Relaxed structures: Ga7AlS8

A uniaxial stress strained Ga7AlS8 along [11-20]. Positive strain is tensile. The atoms and the rest of the lattice relaxed, so that the only stress is the imposed one.

Ga7AlS8 (P3m1), relaxed in BEEF-vdW (VASP):
{"group": "P3m1", "cell": {"a": 3.643, "c": 32.788}, "sites": [["Al", "1b", "1/3", "2/3", 0.2115], ["Ga", "1a", 0, 0, 0.039], ["Ga", "1a", 0, 0, 0.4631], ["Ga", "1a", 0, 0, 0.539], ["Ga", "1a", 0, 0, 0.9631], ["Ga", "1b", "1/3", "2/3", 0.2886], ["Ga", "1c", "2/3", "1/3", 0.7131], ["Ga", "1c", "2/3", "1/3", 0.789], ["S", "1a", 0, 0, 0.1804], ["S", "1a", 0, 0, 0.3218], ["S", "1a", 0, 0, 0.6802], ["S", "1a", 0, 0, 0.822], ["S", "1b", "1/3", "2/3", 0.4302], ["S", "1b", "1/3", "2/3", 0.572], ["S", "1c", "2/3", "1/3", 0.072], ["S", "1c", "2/3", "1/3", 0.9302]]}

Ga7AlS8 (P3m1), relaxed in r2SCAN+rVV10 (our DFT code):
{"group": "P3m1", "cell": {"a": 3.578, "c": 31.16}, "sites": [["Al", "1b", "1/3", "2/3", 0.2105], ["Ga", "1a", 0, 0, 0.0396], ["Ga", "1a", 0, 0, 0.4624], ["Ga", "1a", 0, 0, 0.5406], ["Ga", "1a", 0, 0, 0.9614], ["Ga", "1b", "1/3", "2/3", 0.2906], ["Ga", "1c", "2/3", "1/3", 0.7116], ["Ga", "1c", "2/3", "1/3", 0.7898], ["S", "1a", 0, 0, 0.1774], ["S", "1a", 0, 0, 0.3254], ["S", "1a", 0, 0, 0.6773], ["S", "1a", 0, 0, 0.8243], ["S", "1b", "1/3", "2/3", 0.4281], ["S", "1b", "1/3", "2/3", 0.5751], ["S", "1c", "2/3", "1/3", 0.0741], ["S", "1c", "2/3", "1/3", 0.9271]]}

Ga7AlS8 (P3m1), relaxed in PBEsol+D3 (SIESTA):
{"group": "P3m1", "cell": {"a": 3.566, "c": 30.525}, "sites": [["Al", "1b", "1/3", "2/3", 0.2097], ["Ga", "1a", 0, 0, 0.0402], ["Ga", "1a", 0, 0, 0.4619], ["Ga", "1a", 0, 0, 0.5416], ["Ga", "1a", 0, 0, 0.9605], ["Ga", "1b", "1/3", "2/3", 0.2915], ["Ga", "1c", "2/3", "1/3", 0.7107], ["Ga", "1c", "2/3", "1/3", 0.7903], ["S", "1a", 0, 0, 0.1747], ["S", "1a", 0, 0, 0.328], ["S", "1a", 0, 0, 0.6746], ["S", "1a", 0, 0, 0.8267], ["S", "1b", "1/3", "2/3", 0.4258], ["S", "1b", "1/3", "2/3", 0.5779], ["S", "1c", "2/3", "1/3", 0.0765], ["S", "1c", "2/3", "1/3", 0.9244]]}

Ga7AlS8 (P3m1), -1% uniaxial strain along [11-20], relaxed in r2SCAN+D3(BJ) (our DFT code):
{"group": "Cm", "cell": {"a": 6.209, "b": 3.54, "c": 31.189, "beta": 90.01}, "sites": [["Al", "2a", 0.1676, 0.5, 0.2105], ["Ga", "2a", 0.0005, 0, 0.4624], ["Ga", "2a", 0.0005, 0, 0.5404], ["Ga", "2a", 0.1673, 0.5, 0.2904], ["Ga", "2a", 0.3324, 0, 0.7117], ["Ga", "2a", 0.3326, 0, 0.7898], ["Ga", "2a", 0.4995, 0.5, 0.9616], ["Ga", "2a", 0.4995, 0.5, 0.0396], ["S", "2a", 0.0003, 0, 0.6773], ["S", "2a", 0.0006, 0, 0.8243], ["S", "2a", 0.1684, 0.5, 0.428], ["S", "2a", 0.1685, 0.5, 0.575], ["S", "2a", 0.3316, 0, 0.9272], ["S", "2a", 0.3316, 0, 0.0742], ["S", "2a", 0.4994, 0.5, 0.3253], ["S", "2a", 0.4996, 0.5, 0.1774]]}

Ga7AlS8 (P3m1), -1% uniaxial strain along [11-20], relaxed in rVV10 (our DFT code):
{"group": "Cm", "cell": {"a": 6.331, "b": 3.61, "c": 31.144, "beta": 90.0}, "sites": [["Al", "2a", 0.1674, 0.5, 0.2098], ["Ga", "2a", 0.0006, 0, 0.4616], ["Ga", "2a", 0.0007, 0, 0.5412], ["Ga", "2a", 0.1674, 0.5, 0.2907], ["Ga", "2a", 0.3325, 0, 0.7107], ["Ga", "2a", 0.3327, 0, 0.7903], ["Ga", "2a", 0.4994, 0.5, 0.0406], ["Ga", "2a", 0.4994, 0.5, 0.961], ["S", "2a", 0.0003, 0, 0.6757], ["S", "2a", 0.0006, 0, 0.8256], ["S", "2a", 0.1685, 0.5, 0.4266], ["S", "2a", 0.1685, 0.5, 0.5764], ["S", "2a", 0.3315, 0, 0.0758], ["S", "2a", 0.3315, 0, 0.9259], ["S", "2a", 0.4995, 0.5, 0.1767], ["S", "2a", 0.4995, 0.5, 0.3263]]}

Ga7AlS8 (P3m1), -1% uniaxial strain along [11-20], relaxed in r2SCAN+rVV10 (our DFT code):
{"group": "Cm", "cell": {"a": 6.212, "b": 3.542, "c": 31.224, "beta": 90.0}, "sites": [["Al", "2a", 0.1675, 0.5, 0.2106], ["Ga", "2a", 0.0012, 0, 0.4625], ["Ga", "2a", 0.0013, 0, 0.5405], ["Ga", "2a", 0.1675, 0.5, 0.2905], ["Ga", "2a", 0.3324, 0, 0.7117], ["Ga", "2a", 0.3325, 0, 0.7897], ["Ga", "2a", 0.4988, 0.5, 0.0395], ["Ga", "2a", 0.4988, 0.5, 0.9615], ["S", "2a", 0.0003, 0, 0.6772], ["S", "2a", 0.0004, 0, 0.8244], ["S", "2a", 0.1692, 0.5, 0.428], ["S", "2a", 0.1692, 0.5, 0.5751], ["S", "2a", 0.3309, 0, 0.927], ["S", "2a", 0.3309, 0, 0.0741], ["S", "2a", 0.4995, 0.5, 0.1773], ["S", "2a", 0.4996, 0.5, 0.3254]]}

Ga7AlS8 (P3m1), -1% uniaxial strain along [11-20], relaxed in HSE06+D3(BJ) (our DFT code):
{"group": "Cm", "cell": {"a": 6.17, "b": 3.518, "c": 30.552, "beta": 90.0}, "sites": [["Al", "2a", 0.1677, 0.5, 0.7903], ["Ga", "2a", 0.0037, 0, 0.4586], ["Ga", "2a", 0.0038, 0, 0.5383], ["Ga", "2a", 0.168, 0.5, 0.7088], ["Ga", "2a", 0.332, 0, 0.2095], ["Ga", "2a", 0.3321, 0, 0.2892], ["Ga", "2a", 0.4963, 0.5, 0.9595], ["Ga", "2a", 0.4964, 0.5, 0.0393], ["S", "2a", 0, 0, 0.1741], ["S", "2a", 0.0001, 0, 0.3244], ["S", "2a", 0.1717, 0.5, 0.4232], ["S", "2a", 0.1718, 0.5, 0.5735], ["S", "2a", 0.3283, 0, 0.9242], ["S", "2a", 0.3283, 0, 0.0745], ["S", "2a", 0.4997, 0.5, 0.8243], ["S", "2a", 0.5, 0.5, 0.6732]]}

Ga7AlS8 (P3m1), -0.5% uniaxial strain along [11-20], relaxed in r2SCAN+D3(BJ) (our DFT code):
{"group": "Cm", "cell": {"a": 6.201, "b": 3.558, "c": 31.164, "beta": 90.0}, "sites": [["Al", "2a", 0.167, 0.5, 0.2105], ["Ga", "2a", 0.0002, 0, 0.4623], ["Ga", "2a", 0.0002, 0, 0.5405], ["Ga", "2a", 0.167, 0.5, 0.2904], ["Ga", "2a", 0.3329, 0, 0.7116], ["Ga", "2a", 0.333, 0, 0.7898], ["Ga", "2a", 0.4998, 0.5, 0.0397], ["Ga", "2a", 0.4999, 0.5, 0.9615], ["S", "2a", 0.0002, 0, 0.6773], ["S", "2a", 0.0003, 0, 0.8243], ["S", "2a", 0.1675, 0.5, 0.428], ["S", "2a", 0.1675, 0.5, 0.575], ["S", "2a", 0.3325, 0, 0.0742], ["S", "2a", 0.3326, 0, 0.9272], ["S", "2a", 0.4997, 0.5, 0.1774], ["S", "2a", 0.4998, 0.5, 0.3252]]}

Ga7AlS8 (P3m1), -0.5% uniaxial strain along [11-20], relaxed in rVV10 (our DFT code):
{"group": "Cm", "cell": {"a": 6.323, "b": 3.628, "c": 31.109, "beta": 90.0}, "sites": [["Al", "2a", 0.167, 0.5, 0.2098], ["Ga", "2a", 0.0001, 0, 0.4616], ["Ga", "2a", 0.0002, 0, 0.5412], ["Ga", "2a", 0.167, 0.5, 0.2908], ["Ga", "2a", 0.3329, 0, 0.7107], ["Ga", "2a", 0.333, 0, 0.7904], ["Ga", "2a", 0.4999, 0.5, 0.0406], ["Ga", "2a", 0.4999, 0.5, 0.9609], ["S", "2a", 0.0001, 0, 0.6757], ["S", "2a", 0.0003, 0, 0.8256], ["S", "2a", 0.1674, 0.5, 0.4266], ["S", "2a", 0.1674, 0.5, 0.5764], ["S", "2a", 0.3326, 0, 0.0758], ["S", "2a", 0.3326, 0, 0.9259], ["S", "2a", 0.4997, 0.5, 0.3262], ["S", "2a", 0.4997, 0.5, 0.1767]]}

Ga7AlS8 (P3m1), -0.5% uniaxial strain along [11-20], relaxed in r2SCAN+rVV10 (our DFT code):
{"group": "Cm", "cell": {"a": 6.205, "b": 3.56, "c": 31.193, "beta": 90.0}, "sites": [["Al", "2a", 0.167, 0.5, 0.2105], ["Ga", "2a", 0.0005, 0, 0.4624], ["Ga", "2a", 0.0006, 0, 0.5405], ["Ga", "2a", 0.1671, 0.5, 0.2905], ["Ga", "2a", 0.3329, 0, 0.7116], ["Ga", "2a", 0.3329, 0, 0.7898], ["Ga", "2a", 0.4995, 0.5, 0.0396], ["Ga", "2a", 0.4995, 0.5, 0.9614], ["S", "2a", 0.0002, 0, 0.6772], ["S", "2a", 0.0002, 0, 0.8243], ["S", "2a", 0.1678, 0.5, 0.428], ["S", "2a", 0.1679, 0.5, 0.5751], ["S", "2a", 0.3322, 0, 0.0741], ["S", "2a", 0.3322, 0, 0.927], ["S", "2a", 0.4997, 0.5, 0.1774], ["S", "2a", 0.4998, 0.5, 0.3254]]}

Ga7AlS8 (P3m1), -0.5% uniaxial strain along [11-20], relaxed in HSE06+D3(BJ) (our DFT code):
{"group": "Cm", "cell": {"a": 6.163, "b": 3.536, "c": 30.515, "beta": 90.01}, "sites": [["Al", "2a", 0.167, 0.5, 0.7903], ["Ga", "2a", 0.0014, 0, 0.4586], ["Ga", "2a", 0.0015, 0, 0.5384], ["Ga", "2a", 0.1674, 0.5, 0.7088], ["Ga", "2a", 0.3327, 0, 0.2094], ["Ga", "2a", 0.3327, 0, 0.2893], ["Ga", "2a", 0.4986, 0.5, 0.9595], ["Ga", "2a", 0.4986, 0.5, 0.0394], ["S", "2a", 0, 0, 0.6732], ["S", "2a", 0.0001, 0, 0.1741], ["S", "2a", 0.0001, 0, 0.3244], ["S", "2a", 0.1688, 0.5, 0.4232], ["S", "2a", 0.1688, 0.5, 0.5735], ["S", "2a", 0.3312, 0, 0.9242], ["S", "2a", 0.3313, 0, 0.0745], ["S", "2a", 0.4997, 0.5, 0.8242]]}

Ga7AlS8 (P3m1), +0.5% uniaxial strain along [11-20], relaxed in r2SCAN+D3(BJ) (our DFT code):
{"group": "Cm", "cell": {"a": 6.186, "b": 3.594, "c": 31.1, "beta": 90.0}, "sites": [["Al", "2a", 0.3337, 0, 0.7896], ["Ga", "2a", 0.0009, 0, 0.5377], ["Ga", "2a", 0.001, 0, 0.4594], ["Ga", "2a", 0.1661, 0.5, 0.2885], ["Ga", "2a", 0.1662, 0.5, 0.2102], ["Ga", "2a", 0.3339, 0, 0.7095], ["Ga", "2a", 0.4991, 0.5, 0.9603], ["Ga", "2a", 0.4991, 0.5, 0.0386], ["S", "2a", 0.0001, 0, 0.3227], ["S", "2a", 0.0001, 0, 0.1758], ["S", "2a", 0.1651, 0.5, 0.9259], ["S", "2a", 0.1651, 0.5, 0.0727], ["S", "2a", 0.3349, 0, 0.5719], ["S", "2a", 0.3349, 0, 0.425], ["S", "2a", 0.4998, 0.5, 0.8225], ["S", "2a", 0.4999, 0.5, 0.6748]]}

Ga7AlS8 (P3m1), +0.5% uniaxial strain along [11-20], relaxed in rVV10 (our DFT code):
{"group": "Cm", "cell": {"a": 6.308, "b": 3.664, "c": 31.05, "beta": 90.0}, "sites": [["Al", "2a", 0.3337, 0, 0.2097], ["Ga", "2a", 0.0001, 0, 0.4615], ["Ga", "2a", 0.0002, 0, 0.5413], ["Ga", "2a", 0.1663, 0.5, 0.7106], ["Ga", "2a", 0.1664, 0.5, 0.7904], ["Ga", "2a", 0.3337, 0, 0.2908], ["Ga", "2a", 0.4999, 0.5, 0.0407], ["Ga", "2a", 0.4999, 0.5, 0.9609], ["S", "2a", 0.0001, 0, 0.6757], ["S", "2a", 0.0003, 0, 0.8255], ["S", "2a", 0.1659, 0.5, 0.0758], ["S", "2a", 0.1659, 0.5, 0.926], ["S", "2a", 0.334, 0, 0.4267], ["S", "2a", 0.3341, 0, 0.5764], ["S", "2a", 0.4998, 0.5, 0.3262], ["S", "2a", 0.4998, 0.5, 0.1768]]}

Ga7AlS8 (P3m1), +0.5% uniaxial strain along [11-20], relaxed in r2SCAN+rVV10 (our DFT code):
{"group": "Cm", "cell": {"a": 6.189, "b": 3.596, "c": 31.126, "beta": 90.0}, "sites": [["Al", "2a", 0.3338, 0, 0.7896], ["Ga", "2a", 0.0011, 0, 0.4594], ["Ga", "2a", 0.0011, 0, 0.5377], ["Ga", "2a", 0.1661, 0.5, 0.2885], ["Ga", "2a", 0.1662, 0.5, 0.2102], ["Ga", "2a", 0.3338, 0, 0.7094], ["Ga", "2a", 0.499, 0.5, 0.9604], ["Ga", "2a", 0.499, 0.5, 0.0387], ["S", "2a", 0.0001, 0, 0.3227], ["S", "2a", 0.0001, 0, 0.1757], ["S", "2a", 0.165, 0.5, 0.9259], ["S", "2a", 0.165, 0.5, 0.0729], ["S", "2a", 0.335, 0, 0.4249], ["S", "2a", 0.335, 0, 0.5719], ["S", "2a", 0.4998, 0.5, 0.8226], ["S", "2a", 0.4999, 0.5, 0.6747]]}

Ga7AlS8 (P3m1), +0.5% uniaxial strain along [11-20], relaxed in HSE06+D3(BJ) (our DFT code):
{"group": "Cm", "cell": {"a": 6.148, "b": 3.571, "c": 30.457, "beta": 90.01}, "sites": [["Al", "2a", 0.3337, 0, 0.7904], ["Ga", "2a", 0.0008, 0, 0.4584], ["Ga", "2a", 0.0008, 0, 0.5385], ["Ga", "2a", 0.1662, 0.5, 0.2894], ["Ga", "2a", 0.1662, 0.5, 0.2094], ["Ga", "2a", 0.334, 0, 0.7087], ["Ga", "2a", 0.4991, 0.5, 0.9594], ["Ga", "2a", 0.4992, 0.5, 0.0394], ["S", "2a", 0.0002, 0, 0.1742], ["S", "2a", 0.0002, 0, 0.3243], ["S", "2a", 0.1651, 0.5, 0.9242], ["S", "2a", 0.1652, 0.5, 0.0744], ["S", "2a", 0.3348, 0, 0.4233], ["S", "2a", 0.3348, 0, 0.5734], ["S", "2a", 0.4997, 0.5, 0.8241], ["S", "2a", 0.5, 0.5, 0.6733]]}

Ga7AlS8 (P3m1), +1% uniaxial strain along [11-20], relaxed in r2SCAN+D3(BJ) (our DFT code):
{"group": "Cm", "cell": {"a": 6.178, "b": 3.612, "c": 31.068, "beta": 90.0}, "sites": [["Al", "2a", 0.3341, 0, 0.7896], ["Ga", "2a", 0.0015, 0, 0.5378], ["Ga", "2a", 0.0015, 0, 0.4594], ["Ga", "2a", 0.1657, 0.5, 0.2885], ["Ga", "2a", 0.1658, 0.5, 0.2101], ["Ga", "2a", 0.3343, 0, 0.7094], ["Ga", "2a", 0.4986, 0.5, 0.9602], ["Ga", "2a", 0.4986, 0.5, 0.0386], ["S", "2a", 0.0003, 0, 0.3226], ["S", "2a", 0.0004, 0, 0.1758], ["S", "2a", 0.164, 0.5, 0.9259], ["S", "2a", 0.164, 0.5, 0.0727], ["S", "2a", 0.3361, 0, 0.5719], ["S", "2a", 0.3361, 0, 0.4251], ["S", "2a", 0.4994, 0.5, 0.8225], ["S", "2a", 0.4997, 0.5, 0.6749]]}

Ga7AlS8 (P3m1), +1% uniaxial strain along [11-20], relaxed in rVV10 (our DFT code):
{"group": "Cm", "cell": {"a": 6.3, "b": 3.683, "c": 31.018, "beta": 90.0}, "sites": [["Al", "2a", 0.334, 0, 0.2097], ["Ga", "2a", 0.0003, 0, 0.4615], ["Ga", "2a", 0.0004, 0, 0.5414], ["Ga", "2a", 0.1658, 0.5, 0.7105], ["Ga", "2a", 0.1661, 0.5, 0.7905], ["Ga", "2a", 0.334, 0, 0.2909], ["Ga", "2a", 0.4997, 0.5, 0.0408], ["Ga", "2a", 0.4997, 0.5, 0.9608], ["S", "2a", 0.0003, 0, 0.6758], ["S", "2a", 0.0006, 0, 0.8254], ["S", "2a", 0.1652, 0.5, 0.0758], ["S", "2a", 0.1652, 0.5, 0.926], ["S", "2a", 0.3348, 0, 0.4267], ["S", "2a", 0.3349, 0, 0.5764], ["S", "2a", 0.4995, 0.5, 0.3261], ["S", "2a", 0.4995, 0.5, 0.1768]]}

Ga7AlS8 (P3m1), +1% uniaxial strain along [11-20], relaxed in BEEF-vdW (VASP):
{"group": "Cm", "cell": {"a": 6.295, "b": 3.68, "c": 32.736, "beta": 90.01}, "sites": [["Al", "2a", 0.3325, 0, 0.2114], ["Ga", "2a", 0.0039, 0, 0.539], ["Ga", "2a", 0.004, 0, 0.463], ["Ga", "2a", 0.167, 0.5, 0.713], ["Ga", "2a", 0.1672, 0.5, 0.789], ["Ga", "2a", 0.3329, 0, 0.2886], ["Ga", "2a", 0.496, 0.5, 0.963], ["Ga", "2a", 0.4964, 0.5, 0.0391], ["S", "2a", 0.0015, 0, 0.6802], ["S", "2a", 0.0016, 0, 0.8219], ["S", "2a", 0.1616, 0.5, 0.9303], ["S", "2a", 0.162, 0.5, 0.072], ["S", "2a", 0.3384, 0, 0.572], ["S", "2a", 0.3384, 0, 0.4302], ["S", "2a", 0.498, 0.5, 0.1805], ["S", "2a", 0.4985, 0.5, 0.3217]]}

Ga7AlS8 (P3m1), +1% uniaxial strain along [11-20], relaxed in r2SCAN+rVV10 (our DFT code):
{"group": "Cm", "cell": {"a": 6.181, "b": 3.614, "c": 31.092, "beta": 90.0}, "sites": [["Al", "2a", 0.3342, 0, 0.7896], ["Ga", "2a", 0.0018, 0, 0.5377], ["Ga", "2a", 0.0018, 0, 0.4593], ["Ga", "2a", 0.1657, 0.5, 0.2885], ["Ga", "2a", 0.1658, 0.5, 0.2101], ["Ga", "2a", 0.3343, 0, 0.7093], ["Ga", "2a", 0.4982, 0.5, 0.9603], ["Ga", "2a", 0.4982, 0.5, 0.0387], ["S", "2a", 0.0002, 0, 0.3227], ["S", "2a", 0.0004, 0, 0.1758], ["S", "2a", 0.1636, 0.5, 0.9259], ["S", "2a", 0.1637, 0.5, 0.0729], ["S", "2a", 0.3364, 0, 0.5719], ["S", "2a", 0.3364, 0, 0.4249], ["S", "2a", 0.4995, 0.5, 0.8226], ["S", "2a", 0.4997, 0.5, 0.6747]]}

Ga7AlS8 (P3m1), +1% uniaxial strain along [11-20], relaxed in HSE06+D3(BJ) (our DFT code):
{"group": "Cm", "cell": {"a": 6.14, "b": 3.589, "c": 30.427, "beta": 90.01}, "sites": [["Al", "2a", 0.3341, 0, 0.7904], ["Ga", "2a", 0.0021, 0, 0.4584], ["Ga", "2a", 0.0021, 0, 0.5385], ["Ga", "2a", 0.1656, 0.5, 0.2894], ["Ga", "2a", 0.1657, 0.5, 0.2094], ["Ga", "2a", 0.3346, 0, 0.7087], ["Ga", "2a", 0.4979, 0.5, 0.9594], ["Ga", "2a", 0.4979, 0.5, 0.0395], ["S", "2a", 0.0003, 0, 0.3243], ["S", "2a", 0.0003, 0, 0.1743], ["S", "2a", 0.1632, 0.5, 0.9243], ["S", "2a", 0.1633, 0.5, 0.0744], ["S", "2a", 0.3367, 0, 0.4233], ["S", "2a", 0.3368, 0, 0.5734], ["S", "2a", 0.4995, 0.5, 0.8241], ["S", "2a", 0.4999, 0.5, 0.6734]]}

Ga7AlS8 (P3m1), +1% uniaxial strain along [11-20], relaxed in PBEsol+D3 (SIESTA):
{"group": "Cm", "cell": {"a": 6.162, "b": 3.601, "c": 30.451, "beta": 90.01}, "sites": [["Al", "2a", 0.3344, 0, 0.7904], ["Ga", "2a", 0.0019, 0, 0.4582], ["Ga", "2a", 0.0019, 0, 0.5381], ["Ga", "2a", 0.1655, 0.5, 0.2895], ["Ga", "2a", 0.1656, 0.5, 0.2096], ["Ga", "2a", 0.3345, 0, 0.7085], ["Ga", "2a", 0.4981, 0.5, 0.9597], ["Ga", "2a", 0.4982, 0.5, 0.0396], ["S", "2a", 0.0002, 0, 0.3254], ["S", "2a", 0.0003, 0, 0.1734], ["S", "2a", 0.1634, 0.5, 0.9235], ["S", "2a", 0.1635, 0.5, 0.0756], ["S", "2a", 0.3366, 0, 0.4221], ["S", "2a", 0.3366, 0, 0.5741], ["S", "2a", 0.4997, 0.5, 0.8253], ["S", "2a", 0.4998, 0.5, 0.672]]}

Ga7AlS8 (P3m1), +1% uniaxial strain along [11-20], other dimensions held, relaxed in r2SCAN+D3(BJ) (our DFT code):
{"group": "Cm", "cell": {"a": 6.194, "b": 3.612, "c": 31.13, "beta": 90.0}, "sites": [["Al", "2a", 0.3339, 0, 0.2104], ["Ga", "2a", 0.0012, 0, 0.4623], ["Ga", "2a", 0.0012, 0, 0.5406], ["Ga", "2a", 0.1659, 0.5, 0.7115], ["Ga", "2a", 0.166, 0.5, 0.7898], ["Ga", "2a", 0.3341, 0, 0.2905], ["Ga", "2a", 0.4988, 0.5, 0.0397], ["Ga", "2a", 0.4988, 0.5, 0.9614], ["S", "2a", 0.0002, 0, 0.6776], ["S", "2a", 0.0003, 0, 0.824], ["S", "2a", 0.1645, 0.5, 0.0739], ["S", "2a", 0.1645, 0.5, 0.9274], ["S", "2a", 0.3355, 0, 0.4283], ["S", "2a", 0.3355, 0, 0.5748], ["S", "2a", 0.4996, 0.5, 0.1777], ["S", "2a", 0.4998, 0.5, 0.325]]}

Ga7AlS8 (P3m1), +1% uniaxial strain along [11-20], other dimensions held, relaxed in rVV10 (our DFT code):
{"group": "Cm", "cell": {"a": 6.315, "b": 3.683, "c": 31.081, "beta": 90.0}, "sites": [["Al", "2a", 0.3339, 0, 0.2097], ["Ga", "2a", 0.0002, 0, 0.4615], ["Ga", "2a", 0.0003, 0, 0.5413], ["Ga", "2a", 0.166, 0.5, 0.7106], ["Ga", "2a", 0.1662, 0.5, 0.7904], ["Ga", "2a", 0.3338, 0, 0.2908], ["Ga", "2a", 0.4998, 0.5, 0.0407], ["Ga", "2a", 0.4998, 0.5, 0.9609], ["S", "2a", 0.0002, 0, 0.6759], ["S", "2a", 0.0005, 0, 0.8253], ["S", "2a", 0.1655, 0.5, 0.0756], ["S", "2a", 0.1655, 0.5, 0.9262], ["S", "2a", 0.3345, 0, 0.4269], ["S", "2a", 0.3345, 0, 0.5762], ["S", "2a", 0.4996, 0.5, 0.326], ["S", "2a", 0.4996, 0.5, 0.177]]}

Ga7AlS8 (P3m1), +1% uniaxial strain along [11-20], other dimensions held, relaxed in r2SCAN+rVV10 (our DFT code):
{"group": "Cm", "cell": {"a": 6.197, "b": 3.614, "c": 31.16, "beta": 90.0}, "sites": [["Al", "2a", 0.334, 0, 0.2105], ["Ga", "2a", 0.0015, 0, 0.4624], ["Ga", "2a", 0.0015, 0, 0.5406], ["Ga", "2a", 0.1659, 0.5, 0.7115], ["Ga", "2a", 0.1659, 0.5, 0.7898], ["Ga", "2a", 0.3341, 0, 0.2906], ["Ga", "2a", 0.4986, 0.5, 0.0396], ["Ga", "2a", 0.4986, 0.5, 0.9614], ["S", "2a", 0.0002, 0, 0.6775], ["S", "2a", 0.0003, 0, 0.824], ["S", "2a", 0.1642, 0.5, 0.0739], ["S", "2a", 0.1643, 0.5, 0.9273], ["S", "2a", 0.3358, 0, 0.4283], ["S", "2a", 0.3358, 0, 0.5749], ["S", "2a", 0.4997, 0.5, 0.1777], ["S", "2a", 0.4998, 0.5, 0.3251]]}

Ga7AlS8 (P3m1), +1% uniaxial strain along [11-20], other dimensions held, relaxed in HSE06+D3(BJ) (our DFT code):
{"group": "Cm", "cell": {"a": 6.155, "b": 3.589, "c": 30.495, "beta": 90.0}, "sites": [["Al", "2a", 0.3338, 0, 0.2096], ["Ga", "2a", 0.002, 0, 0.4616], ["Ga", "2a", 0.002, 0, 0.5415], ["Ga", "2a", 0.1658, 0.5, 0.7106], ["Ga", "2a", 0.1659, 0.5, 0.7906], ["Ga", "2a", 0.3345, 0, 0.2913], ["Ga", "2a", 0.498, 0.5, 0.0406], ["Ga", "2a", 0.4981, 0.5, 0.9606], ["S", "2a", 0.0001, 0, 0.3264], ["S", "2a", 0.0002, 0, 0.6759], ["S", "2a", 0.0002, 0, 0.8256], ["S", "2a", 0.1637, 0.5, 0.0755], ["S", "2a", 0.1637, 0.5, 0.9258], ["S", "2a", 0.3363, 0, 0.5765], ["S", "2a", 0.3363, 0, 0.4268], ["S", "2a", 0.4995, 0.5, 0.1761]]}
